Relaxed structures: YScN2

A uniaxial stress strained YScN2 along [110]. Positive strain is tensile. Indices refer to the conventional cell of the ordered crystal (P4/mmm). On the cubic axes of the simpler crystal in which Sc and Y aren't told apart, [110] is of the type <100>. The atoms and the rest of the lattice relaxed, so that the only stress is the imposed one.

YScN2 (P4/mmm), relaxed in PBEsol (VASP):
{"group": "P4/mmm", "cell": {"a": 3.315, "c": 4.674}, "sites": [["N", "1b", 0, 0, 0.5], ["N", "1c", 0.5, 0.5, 0], ["Sc", "1a", 0, 0, 0], ["Y", "1d", 0.5, 0.5, 0.5]]}

YScN2 (P4/mmm), relaxed in vdW-DF2 (SIESTA):
{"group": "P4/mmm", "cell": {"a": 3.409, "c": 4.803}, "sites": [["N", "1b", 0, 0, 0.5], ["N", "1c", 0.5, 0.5, 0], ["Sc", "1a", 0, 0, 0], ["Y", "1d", 0.5, 0.5, 0.5]]}

YScN2 (P4/mmm), -1% uniaxial strain along [110], relaxed in PBEsol (VASP):
{"group": "Cmmm", "cell": {"a": 4.641, "b": 4.698, "c": 4.683}, "sites": [["N", "2b", 0, 0.5, 0], ["N", "2d", 0, 0, 0.5], ["Sc", "2a", 0, 0, 0], ["Y", "2c", 0, 0.5, 0.5]]}

YScN2 (P4/mmm), -1% uniaxial strain along [110], relaxed in vdW-DF2 (SIESTA):
{"group": "Cmmm", "cell": {"a": 4.773, "b": 4.834, "c": 4.813}, "sites": [["N", "2b", 0, 0.5, 0], ["N", "2d", 0, 0, 0.5], ["Sc", "2a", 0, 0, 0], ["Y", "2c", 0, 0.5, 0.5]]}

YScN2 (P4/mmm), +1% uniaxial strain along [110], relaxed in PBEsol (VASP):
{"group": "Cmmm", "cell": {"a": 4.679, "b": 4.735, "c": 4.666}, "sites": [["N", "2b", 0, 0.5, 0], ["N", "2d", 0, 0, 0.5], ["Sc", "2a", 0, 0, 0], ["Y", "2c", 0, 0.5, 0.5]]}

YScN2 (P4/mmm), +1% uniaxial strain along [110], relaxed in vdW-DF2 (SIESTA):
{"group": "Cmmm", "cell": {"a": 4.81, "b": 4.87, "c": 4.793}, "sites": [["N", "2b", 0, 0.5, 0], ["N", "2d", 0, 0, 0.5], ["Sc", "2a", 0, 0, 0], ["Y", "2c", 0, 0.5, 0.5]]}

YScN2 (P4/mmm), +2% uniaxial strain along [110], relaxed in PBEsol (VASP):
{"group": "Cmmm", "cell": {"a": 4.67, "b": 4.782, "c": 4.657}, "sites": [["N", "2b", 0, 0.5, 0], ["N", "2d", 0, 0, 0.5], ["Sc", "2a", 0, 0, 0], ["Y", "2c", 0, 0.5, 0.5]]}

YScN2 (P4/mmm), +2% uniaxial strain along [110], relaxed in LDA (GPAW):
{"group": "Cmmm", "cell": {"a": 4.623, "b": 4.734, "c": 4.611}, "sites": [["N", "2b", 0, 0.5, 0], ["N", "2d", 0, 0, 0.5], ["Sc", "2a", 0, 0, 0], ["Y", "2c", 0, 0.5, 0.5]]}

YScN2 (P4/mmm), +2% uniaxial strain along [110], relaxed in r2SCAN (VASP):
{"group": "Cmmm", "cell": {"a": 4.708, "b": 4.822, "c": 4.696}, "sites": [["N", "2b", 0, 0.5, 0], ["N", "2d", 0, 0, 0.5], ["Sc", "2a", 0, 0, 0], ["Y", "2c", 0, 0.5, 0.5]]}

YScN2 (P4/mmm), +2% uniaxial strain along [110], relaxed in vdW-DF2 (SIESTA):
{"group": "Cmmm", "cell": {"a": 4.798, "b": 4.918, "c": 4.785}, "sites": [["N", "2b", 0, 0.5, 0], ["N", "2d", 0, 0, 0.5], ["Sc", "2a", 0, 0, 0], ["Y", "2c", 0, 0.5, 0.5]]}

YScN2 (P4/mmm), +2% uniaxial strain along [110], other dimensions held, relaxed in PBEsol (VASP):
{"group": "Cmmm", "cell": {"a": 4.688, "b": 4.782, "c": 4.674}, "sites": [["N", "2b", 0, 0.5, 0], ["N", "2d", 0, 0, 0.5], ["Sc", "2a", 0, 0, 0], ["Y", "2c", 0, 0.5, 0.5]]}

YScN2 (P4/mmm), +2% uniaxial strain along [110], other dimensions held, relaxed in vdW-DF2 (SIESTA):
{"group": "Cmmm", "cell": {"a": 4.822, "b": 4.918, "c": 4.803}, "sites": [["N", "2b", 0, 0.5, 0], ["N", "2d", 0, 0, 0.5], ["Sc", "2a", 0, 0, 0], ["Y", "2c", 0, 0.5, 0.5]]}
